Relaxed structures: YCo2Zn10

One point defect at a time was put into YCo2Zn10: Zn-on-Co antisite; Zn vacancy (14-fold site). The perfect cell has 26 atoms. Its lattice was held, and the atoms relaxed.

YCo2Zn10 (C2/m), spin-polarized, relaxed in r2SCAN:
{"group": "C2/m", "cell": {"a": 4.913, "b": 12.551, "c": 6.594, "beta": 111.87}, "sites": [["Co", "2c", 0, 0, 0.5], ["Co", "2d", 0, 0.5, 0.5], ["Y", "2a", 0, 0, 0], ["Zn", "4e", 0.25, 0.25, 0], ["Zn", "8j", 0.1123, 0.3923, 0.225], ["Zn", "8j", 0.18, 0.1693, 0.3605]]}

YCo2Zn10 (started in C2/m), spin-polarized, relaxed in PBEsol (doubtful: it relaxed to a cell whose proportions differ from the given one's by over 8%):
{"group": "P-1", "cell": {"a": 4.918, "b": 6.585, "c": 6.624, "alpha": 82.03, "beta": 68.21, "gamma": 68.07}, "sites": [["Co", "1c", 0, 0.5, 0], ["Co", "1e", 0.5, 0.5, 0], ["Y", "1a", 0, 0, 0], ["Zn", "1b", 0, 0, 0.5], ["Zn", "1f", 0.5, 0, 0.5], ["Zn", "2i", 0.0127, 0.6394, 0.3344], ["Zn", "2i", 0.2813, 0.2245, 0.2129], ["Zn", "2i", 0.3477, 0.6395, 0.6656], ["Zn", "2i", 0.4944, 0.2247, 0.7869]]}

YCo2Zn10 (started in C2/m), spin-polarized, relaxed in r2SCAN+rVV10:
{"group": "P-1", "cell": {"a": 4.891, "b": 6.568, "c": 6.707, "alpha": 82.2, "beta": 68.61, "gamma": 68.14}, "sites": [["Co", "1c", 0, 0.5, 0], ["Co", "1e", 0.5, 0.5, 0], ["Y", "1a", 0, 0, 0], ["Zn", "1b", 0, 0, 0.5], ["Zn", "1f", 0.5, 0, 0.5], ["Zn", "2i", 0.0104, 0.6396, 0.3392], ["Zn", "2i", 0.28, 0.2247, 0.2156], ["Zn", "2i", 0.3497, 0.6397, 0.6608], ["Zn", "2i", 0.4958, 0.2248, 0.7843]]}

A neutral Zn-on-Co antisite in YCo2Zn10 (C2/m), 26-atom cell, spin-polarized, relaxed in r2SCAN:
26
Lattice="2.4566 6.1195 0 -2.4566 0 6.2753 7.3699 -6.1195 0" pbc="T T T"
Co 3.685 -3.06 0
Co 6.081 -3.043 0.009
Y 0 0 0
Y 4.913 0 0
Zn 1.228 3.06 0
Zn 2.463 -1.365 1.343
Zn 7.358 1.357 1.347
Zn 7.329 -1.362 1.377
Zn 2.508 1.372 1.363
Zn 4.926 2.201 2.136
Zn 7.288 -3.918 2.169
Zn 4.905 -2.208 2.15
Zn 2.533 3.924 2.154
Zn -1.228 0 3.138
Zn 1.234 0.017 3.1
Zn 3.685 0 3.138
Zn 6.136 -0.017 3.176
Zn 4.837 -3.924 4.121
Zn 2.444 -2.201 4.139
Zn 2.465 2.208 4.125
Zn 0.081 3.918 4.106
Zn 0.012 -1.357 4.928
Zn 4.862 -1.372 4.913
Zn 0.041 1.362 4.898
Zn 4.906 1.365 4.933
Co 1.289 3.043 6.266

A neutral Zn-on-Co antisite in YCo2Zn10 (C2/m), 26-atom cell, spin-polarized, relaxed in PBEsol (doubtful: it relaxed to a cell whose proportions differ from the given one's by over 8%):
26
Lattice="2.4589 6.1088 0 -2.4589 0 6.1504 7.3767 -6.1088 0" pbc="T T T"
Co 3.688 -3.054 0
Co 6.11 -3.047 0.005
Y 0 0 0
Y 4.918 0 0
Zn 1.229 3.054 0
Zn 2.472 -1.359 1.297
Zn 7.325 -1.358 1.33
Zn 7.358 1.348 1.303
Zn 2.517 1.371 1.324
Zn 7.266 -3.911 2.109
Zn 4.911 -2.206 2.073
Zn 4.931 2.201 2.061
Zn 2.558 3.92 2.097
Zn 1.236 0.025 3.037
Zn -1.229 0 3.075
Zn 3.688 0 3.075
Zn 6.141 -0.025 3.114
Zn 0.111 3.911 4.041
Zn 4.818 -3.92 4.053
Zn 2.446 -2.201 4.089
Zn 2.466 2.206 4.077
Zn 4.86 -1.371 4.826
Zn 0.018 -1.348 4.848
Zn 0.052 1.358 4.821
Zn 4.904 1.359 4.854
Co 1.267 3.047 6.145

A neutral Zn-on-Co antisite in YCo2Zn10 (C2/m), 26-atom cell, spin-polarized, relaxed in r2SCAN+rVV10:
26
Lattice="2.4457 6.0951 0 -2.4457 0 6.2452 7.337 -6.0951 0" pbc="T T T"
Co 3.668 -3.048 0
Co 6.055 -3.031 0.009
Y 0 0 0
Y 4.891 0 0
Zn 1.223 3.048 0
Zn 2.452 -1.358 1.337
Zn 7.325 1.35 1.341
Zn 7.298 -1.355 1.369
Zn 2.495 1.365 1.356
Zn 4.883 -2.199 2.143
Zn 4.904 2.191 2.129
Zn 2.518 3.909 2.146
Zn 7.259 -3.902 2.16
Zn -1.223 0 3.123
Zn 1.228 0.017 3.086
Zn 3.668 0 3.123
Zn 6.109 -0.017 3.159
Zn 4.819 -3.909 4.099
Zn 2.433 -2.191 4.116
Zn 2.454 2.199 4.102
Zn 0.078 3.902 4.085
Zn 0.012 -1.35 4.904
Zn 4.842 -1.365 4.889
Zn 0.039 1.355 4.876
Zn 4.885 1.358 4.908
Co 1.282 3.031 6.237

A neutral Zn vacancy (14-fold site) in YCo2Zn10 (C2/m), 26-atom cell, spin-polarized, relaxed in r2SCAN:
25
Lattice="2.4566 6.1195 0 -2.4566 0 6.2753 7.3699 -6.1195 0" pbc="T T T"
Co 6.13 -3.067 0.022
Y 4.926 0.004 0.002
Y 7.357 -6.035 0.057
Zn 2.446 -1.376 1.327
Zn 7.382 -1.471 1.38
Zn 2.438 1.416 1.398
Zn 7.384 1.428 1.428
Zn 4.896 -2.203 2.131
Zn 4.902 2.205 2.119
Zn 2.468 3.914 2.096
Zn 1.221 0.017 3.118
Zn 3.682 -0.014 3.136
Zn 6.144 -0.025 3.129
Zn 8.606 0.002 3.109
Zn 2.446 -2.198 4.139
Zn 2.496 2.193 4.119
Zn 4.884 -3.908 4.153
Zn 0.013 3.953 4.158
Zn 0.007 -1.384 4.903
Zn 4.911 -1.376 4.928
Zn -0.007 1.346 4.938
Zn 4.916 1.367 4.938
Co -1.218 3.042 6.248
Co 1.24 3.032 6.226
Co 3.683 3.047 6.272

A neutral Zn vacancy (14-fold site) in YCo2Zn10 (C2/m), 26-atom cell, spin-polarized, relaxed in PBEsol (doubtful: it relaxed to a cell whose proportions differ from the given one's by over 8%):
25
Lattice="2.4589 6.1088 0 -2.4589 0 6.1504 7.3767 -6.1088 0" pbc="T T T"
Y 4.933 0.012 0.002
Y 7.364 -5.97 0.076
Zn 2.445 -1.374 1.294
Zn 7.39 -1.523 1.373
Zn 2.429 1.419 1.358
Zn 7.405 1.431 1.373
Zn 4.916 -2.198 2.034
Zn 2.457 3.909 2.008
Zn 4.914 2.202 2.057
Zn 6.152 -0.036 3.049
Zn 8.613 -0.006 3.047
Zn 1.221 0.011 3.069
Zn 3.685 -0.022 3.071
Zn 4.907 -3.896 4.054
Zn 2.443 -2.194 4.093
Zn 2.473 2.2 4.062
Zn 0.015 3.95 4.144
Zn -0.007 1.342 4.842
Zn 4.921 1.36 4.837
Zn -0.004 -1.373 4.852
Zn 4.929 -1.353 4.865
Co 3.696 -3.065 6.123
Co 6.131 -3.084 6.098
Co 1.239 3.015 6.12
Co 3.691 3.036 6.145

A neutral Zn vacancy (14-fold site) in YCo2Zn10 (C2/m), 26-atom cell, spin-polarized, relaxed in r2SCAN+rVV10:
25
Lattice="2.4457 6.0951 0 -2.4457 0 6.2452 7.337 -6.0951 0" pbc="T T T"
Co 6.104 -3.054 0.024
Y 4.904 0.003 0.003
Y 7.324 -6.017 0.053
Zn 2.434 -1.367 1.323
Zn 7.349 -1.461 1.376
Zn 2.426 1.409 1.391
Zn 7.351 1.418 1.418
Zn 4.875 -2.195 2.127
Zn 4.881 2.197 2.114
Zn 2.456 3.899 2.093
Zn 6.122 -6.089 3.095
Zn 1.216 0.02 3.104
Zn 3.665 -0.012 3.122
Zn 6.116 -0.024 3.115
Zn 4.864 -3.893 4.131
Zn 2.437 -2.19 4.115
Zn 2.483 2.185 4.098
Zn 0.012 3.924 4.121
Zn 0.006 -1.376 4.879
Zn 4.889 -1.369 4.905
Zn -0.006 1.339 4.916
Zn 4.894 1.36 4.914
Co -1.213 3.032 6.22
Co 1.233 3.023 6.198
Co 3.668 3.038 6.243
